Relaxed structures: CrMnAs2

In CrMnAs2, every As atom was replaced by P, Sb or Bi. Each began in the structure of CrMnAs2, and the atoms and the lattice relaxed within its symmetry.

CrMnSb2 (Pnnm), held on the lattice of CrMnAs2, spin-polarized, relaxed in PBEsol:
{"group": "Pnnm", "cell": {"a": 5.394, "b": 6.232, "c": 3.576}, "sites": [["Cr", "2a", 0, 0, 0], ["Mn", "2d", 0, 0.5, 0.5], ["Sb", "4g", 0.2481, 0.3325, 0]]}
